Relaxed structures: ZrBr2

Films of ZrBr2 were cut with (10-10) or (10-11) faces. Each has the bulk's composition, and bare surfaces. The in-plane lattice was held at the bulk's, and all atoms relaxed.

ZrBr2 (R-3), relaxed in r2SCAN:
{"group": "R-3", "cell": {"a": 13.674, "c": 9.429}, "sites": [["Br", "18f", 0.0222, 0.5854, 0.1633], ["Br", "18f", 0.0498, 0.1776, 0.8238], ["Zr", "18f", 0.042, 0.1507, 0.3602]]}

ZrBr2 (R-3), relaxed in PBEsol:
{"group": "R-3", "cell": {"a": 13.419, "c": 9.29}, "sites": [["Br", "18f", 0.0197, 0.5854, 0.1635], ["Br", "18f", 0.0499, 0.1788, 0.8256], ["Zr", "18f", 0.0425, 0.1526, 0.3596]]}

ZrBr2 (R-3), relaxed in r2SCAN+D3(BJ):
{"group": "R-3", "cell": {"a": 13.547, "c": 9.273}, "sites": [["Br", "18f", 0.0209, 0.5859, 0.1644], ["Br", "18f", 0.0504, 0.1792, 0.8289], ["Zr", "18f", 0.0426, 0.1516, 0.3576]]}

The (10-11) surface of ZrBr2 (R-3), 14.5 Å film, relaxed in r2SCAN:
36
Lattice="8.499 -0.008 0 -2.5014 8.1226 0 0 0 26.8533" pbc="T T F"
Br 3.38 7.188 6.405
Br 6.684 5.609 6.948
Br 1.768 4.062 7.475
Zr 4.218 5.091 7.872
Br 5.064 2.46 7.989
Br -0.083 0.823 8.57
Zr 3.487 7.874 8.96
Br 0.765 7.344 9.124
Zr 6.461 6.458 9.459
Zr 1.964 5.002 9.958
Br -0.832 4.13 10.289
Zr 4.951 3.589 10.462
Br 2.524 2.523 10.842
Br 5.867 0.889 11.409
Zr 4.214 6.388 11.598
Br -1.801 7.414 11.967
Br 1.732 5.838 12.459
Br 5.049 4.25 13.002
Br -0.068 2.489 13.851
Br 3.249 0.901 14.395
Br 4.281 7.448 14.886
Zr 0.767 0.351 15.255
Br -0.886 5.851 15.444
Br 2.457 4.216 16.011
Zr 0.03 3.151 16.391
Br 5.813 2.609 16.564
Zr 3.017 1.737 16.895
Zr 7.019 0.273 17.395
Br 1.715 7.518 17.73
Zr -1.008 6.988 17.894
Br 5.064 5.916 18.284
Br -0.083 4.279 18.864
Zr 0.763 1.649 18.982
Br 3.213 2.677 19.378
Br 6.796 1.123 19.905
Br -0.901 7.674 20.448

The (10-11) surface of ZrBr2 (R-3), 14.5 Å film, relaxed in PBEsol:
36
Lattice="8.3426 0.0004 0 -2.4475 7.9755 0 0 0 26.8533" pbc="T T F"
Br 3.337 7.107 6.521
Br 6.598 5.545 7.062
Br 1.728 4.02 7.561
Zr 4.155 5.031 7.971
Br 4.982 2.433 8.053
Br -0.055 0.856 8.679
Zr 3.431 7.796 9.057
Br 0.753 7.264 9.213
Zr 6.38 6.372 9.552
Zr 1.918 4.936 10.027
Br -0.795 4.049 10.363
Zr 4.876 3.512 10.523
Br 2.468 2.475 10.893
Br 5.762 0.911 11.5
Zr 4.144 6.298 11.673
Br -1.736 7.299 12.045
Br 1.686 5.743 12.51
Br 4.961 4.172 13.046
Br -0.065 2.452 13.808
Br 3.21 0.881 14.343
Br 4.184 7.301 14.809
Zr 0.752 0.326 15.18
Br -0.866 5.713 15.353
Br 2.428 4.15 15.96
Zr 0.02 3.112 16.33
Br 5.691 2.575 16.49
Zr 2.978 1.688 16.826
Zr 6.859 0.253 17.301
Br 1.695 7.335 17.64
Zr -0.982 6.804 17.796
Br 4.951 5.768 18.174
Br -0.086 4.191 18.8
Zr 0.741 1.593 18.882
Br 3.167 2.604 19.292
Br 6.641 1.079 19.791
Br -0.889 7.493 20.333

The (10-11) surface of ZrBr2 (R-3), 14.5 Å film, relaxed in r2SCAN+D3(BJ):
36
Lattice="8.4088 -0.017 0 -2.4835 8.0337 0 0 0 26.8533" pbc="T T F"
Br 3.332 7.125 6.481
Br 6.63 5.541 7.027
Br 1.717 4.005 7.548
Zr 4.163 5.03 7.946
Br 5 2.413 8.049
Br -0.059 0.846 8.651
Zr 3.446 7.803 9.04
Br 0.74 7.287 9.203
Zr 6.398 6.382 9.536
Zr 1.92 4.938 10.031
Br -0.825 4.061 10.369
Zr 4.887 3.521 10.532
Br 2.469 2.461 10.913
Br 5.805 0.888 11.492
Zr 4.16 6.313 11.685
Br -1.76 7.342 12.041
Br 1.677 5.763 12.526
Br 4.989 4.171 13.071
Br -0.068 2.487 13.782
Br 3.244 0.895 14.327
Br 4.198 7.349 14.812
Zr 0.761 0.344 15.168
Br -0.884 5.77 15.361
Br 2.452 4.197 15.941
Zr 0.034 3.137 16.321
Br 5.746 2.596 16.484
Zr 3.001 1.72 16.823
Zr 6.931 0.259 17.318
Br 1.697 7.405 17.65
Zr -1.008 6.889 17.814
Br 4.98 5.812 18.202
Br -0.079 4.245 18.804
Zr 0.758 1.627 18.908
Br 3.204 2.653 19.306
Br 6.699 1.1 19.826
Br -0.894 7.567 20.372
